Relaxed structures: Mo2ReSSe5

Biaxial strain was applied to Mo2ReSSe5 in the (001) plane. Positive strain is tensile. Indices refer to the conventional cell of the ordered crystal (Cm). The atoms and the rest of the lattice relaxed, so that the only stress is the imposed one.

Mo2ReSSe5 (Cm), relaxed in r2SCAN+rVV10:
{"group": "Cm", "cell": {"a": 5.676, "b": 9.796, "c": 6.723, "beta": 105.89}, "sites": [["Mo", "4b", 0.1592, 0.162, 0.0025], ["Re", "2a", 0.1848, 0.5, 0.0034], ["S", "2a", 0.0773, 0, 0.2419], ["Se", "2a", 0.414, 0.5, 0.7335], ["Se", "4b", 0.0836, 0.336, 0.2575], ["Se", "4b", 0.4187, 0.1635, 0.749]]}

Mo2ReSSe5 (Cm), relaxed in HSE06+D3(BJ):
{"group": "Cm", "cell": {"a": 5.517, "b": 9.564, "c": 6.472, "beta": 106.2}, "sites": [["Mo", "4b", 0.341, 0.34, 0.9976], ["Re", "2a", 0.3155, 0, 0.9961], ["S", "2a", 0.4177, 0.5, 0.7445], ["Se", "2a", 0.0915, 0, 0.2795], ["Se", "4b", 0.0856, 0.3357, 0.2628], ["Se", "4b", 0.4116, 0.1652, 0.7311]]}

Mo2ReSSe5 (Cm), -0.8% biaxial strain in the (001) plane, relaxed in r2SCAN+D3(BJ):
{"group": "Cm", "cell": {"a": 5.625, "b": 9.715, "c": 6.717, "beta": 105.78}, "sites": [["Mo", "4b", 0.1596, 0.1613, 0.0026], ["Re", "2a", 0.1838, 0.5, 0.0035], ["S", "2a", 0.0774, 0, 0.2439], ["Se", "2a", 0.4126, 0.5, 0.7317], ["Se", "4b", 0.0847, 0.3355, 0.2592], ["Se", "4b", 0.4183, 0.1639, 0.7472]]}

Mo2ReSSe5 (Cm), -0.8% biaxial strain in the (001) plane, relaxed in rVV10:
{"group": "Cm", "cell": {"a": 5.698, "b": 9.865, "c": 6.8, "beta": 105.75}, "sites": [["Mo", "4b", 0.341, 0.3398, 0.9973], ["Re", "2a", 0.3153, 0, 0.9963], ["S", "2a", 0.4221, 0.5, 0.7536], ["Se", "2a", 0.0884, 0, 0.2723], ["Se", "4b", 0.0821, 0.3357, 0.2551], ["Se", "4b", 0.4146, 0.1649, 0.7381]]}

Mo2ReSSe5 (Cm), -0.8% biaxial strain in the (001) plane, relaxed in r2SCAN+rVV10:
{"group": "Cm", "cell": {"a": 5.629, "b": 9.719, "c": 6.756, "beta": 105.64}, "sites": [["Mo", "4b", 0.1592, 0.1612, 0.0025], ["Re", "2a", 0.1846, 0.5, 0.0035], ["S", "2a", 0.0769, 0, 0.243], ["Se", "2a", 0.4134, 0.5, 0.7327], ["Se", "4b", 0.0838, 0.3356, 0.2579], ["Se", "4b", 0.4191, 0.1638, 0.7486]]}

Mo2ReSSe5 (Cm), -0.8% biaxial strain in the (001) plane, relaxed in HSE06+D3(BJ):
{"group": "Cm", "cell": {"a": 5.473, "b": 9.489, "c": 6.503, "beta": 106.05}, "sites": [["Mo", "4b", 0.1595, 0.16, 0.0025], ["Re", "2a", 0.1835, 0.5, 0.0039], ["S", "2a", 0.0822, 0, 0.2553], ["Se", "2a", 0.408, 0.5, 0.7208], ["Se", "4b", 0.0891, 0.3345, 0.2696], ["Se", "4b", 0.414, 0.1645, 0.7364]]}

Mo2ReSSe5 (Cm), -1.6% biaxial strain in the (001) plane, relaxed in r2SCAN+D3(BJ):
{"group": "Cm", "cell": {"a": 5.58, "b": 9.637, "c": 6.751, "beta": 105.59}, "sites": [["Mo", "4b", 0.3407, 0.3394, 0.9975], ["Re", "2a", 0.3156, 0, 0.9965], ["S", "2a", 0.4224, 0.5, 0.755], ["Se", "2a", 0.088, 0, 0.2691], ["Se", "4b", 0.0818, 0.3359, 0.2533], ["Se", "4b", 0.4151, 0.1647, 0.7405]]}

Mo2ReSSe5 (Cm), -1.6% biaxial strain in the (001) plane, relaxed in r2SCAN+rVV10:
{"group": "Cm", "cell": {"a": 5.584, "b": 9.641, "c": 6.791, "beta": 105.45}, "sites": [["Mo", "4b", 0.1592, 0.1604, 0.0025], ["Re", "2a", 0.1847, 0.5, 0.0035], ["S", "2a", 0.077, 0, 0.2439], ["Se", "2a", 0.4125, 0.5, 0.7321], ["Se", "4b", 0.0842, 0.3353, 0.2581], ["Se", "4b", 0.419, 0.1641, 0.7481]]}

Mo2ReSSe5 (Cm), -1.6% biaxial strain in the (001) plane, relaxed in HSE06+D3(BJ):
{"group": "Cm", "cell": {"a": 5.429, "b": 9.413, "c": 6.538, "beta": 105.88}, "sites": [["Mo", "4b", 0.3399, 0.3398, 0.9975], ["Re", "2a", 0.3176, 0, 0.9961], ["S", "2a", 0.4178, 0.5, 0.7451], ["Se", "2a", 0.0924, 0, 0.2786], ["Se", "4b", 0.0864, 0.3353, 0.2643], ["Se", "4b", 0.4103, 0.1656, 0.7298]]}

Mo2ReSSe5 (Cm), -2.4% biaxial strain in the (001) plane, relaxed in r2SCAN+D3(BJ):
{"group": "Cm", "cell": {"a": 5.535, "b": 9.558, "c": 6.786, "beta": 105.46}, "sites": [["Mo", "4b", 0.16, 0.1606, 0.0026], ["Re", "2a", 0.1831, 0.5, 0.0035], ["S", "2a", 0.0777, 0, 0.2448], ["Se", "2a", 0.4112, 0.5, 0.7312], ["Se", "4b", 0.0858, 0.335, 0.2602], ["Se", "4b", 0.4177, 0.1644, 0.7459]]}

Mo2ReSSe5 (Cm), -2.4% biaxial strain in the (001) plane, relaxed in r2SCAN+rVV10:
{"group": "Cm", "cell": {"a": 5.539, "b": 9.562, "c": 6.83, "beta": 105.33}, "sites": [["Mo", "4b", 0.1597, 0.1603, 0.0026], ["Re", "2a", 0.1837, 0.5, 0.0035], ["S", "2a", 0.0771, 0, 0.2439], ["Se", "2a", 0.4116, 0.5, 0.7323], ["Se", "4b", 0.0851, 0.335, 0.2587], ["Se", "4b", 0.4185, 0.1644, 0.7474]]}

Mo2ReSSe5 (Cm), -2.4% biaxial strain in the (001) plane, relaxed in HSE06+D3(BJ):
{"group": "Cm", "cell": {"a": 5.385, "b": 9.336, "c": 6.568, "beta": 105.74}, "sites": [["Mo", "4b", 0.161, 0.1608, 0.0026], ["Re", "2a", 0.1807, 0.5, 0.0038], ["S", "2a", 0.0822, 0, 0.254], ["Se", "2a", 0.4074, 0.5, 0.7223], ["Se", "4b", 0.0905, 0.3343, 0.2711], ["Se", "4b", 0.4129, 0.1649, 0.7347]]}

Mo2ReSSe5 (Cm), -2.4% biaxial strain in the (001) plane, other dimensions held, relaxed in r2SCAN+D3(BJ):
{"group": "Cm", "cell": {"a": 5.535, "b": 9.558, "c": 6.675, "beta": 105.63}, "sites": [["Mo", "4b", 0.1602, 0.1608, 0.0026], ["Re", "2a", 0.1827, 0.5, 0.0036], ["S", "2a", 0.0785, 0, 0.2485], ["Se", "2a", 0.4106, 0.5, 0.7274], ["Se", "4b", 0.0866, 0.335, 0.2642], ["Se", "4b", 0.4168, 0.1644, 0.742]]}

Mo2ReSSe5 (Cm), -2.4% biaxial strain in the (001) plane, other dimensions held, relaxed in rVV10:
{"group": "Cm", "cell": {"a": 5.606, "b": 9.706, "c": 6.748, "beta": 105.6}, "sites": [["Mo", "4b", 0.3393, 0.3391, 0.9971], ["Re", "2a", 0.3185, 0, 0.9962], ["S", "2a", 0.4214, 0.5, 0.7504], ["Se", "2a", 0.0897, 0, 0.2753], ["Se", "4b", 0.0839, 0.3353, 0.261], ["Se", "4b", 0.4126, 0.1654, 0.7324]]}

Mo2ReSSe5 (Cm), -2.4% biaxial strain in the (001) plane, other dimensions held, relaxed in r2SCAN+rVV10:
{"group": "Cm", "cell": {"a": 5.539, "b": 9.562, "c": 6.712, "beta": 105.51}, "sites": [["Mo", "4b", 0.1599, 0.1605, 0.0025], ["Re", "2a", 0.1834, 0.5, 0.0036], ["S", "2a", 0.0781, 0, 0.2478], ["Se", "2a", 0.411, 0.5, 0.7282], ["Se", "4b", 0.0859, 0.335, 0.2629], ["Se", "4b", 0.4175, 0.1643, 0.7433]]}

Mo2ReSSe5 (Cm), -2.4% biaxial strain in the (001) plane, other dimensions held, relaxed in HSE06+D3(BJ):
{"group": "Cm", "cell": {"a": 5.385, "b": 9.336, "c": 6.459, "beta": 105.91}, "sites": [["Mo", "4b", 0.339, 0.3391, 0.9974], ["Re", "2a", 0.3193, 0, 0.9961], ["S", "2a", 0.4169, 0.5, 0.7419], ["Se", "2a", 0.093, 0, 0.2818], ["Se", "4b", 0.088, 0.3352, 0.2691], ["Se", "4b", 0.4089, 0.1658, 0.725]]}
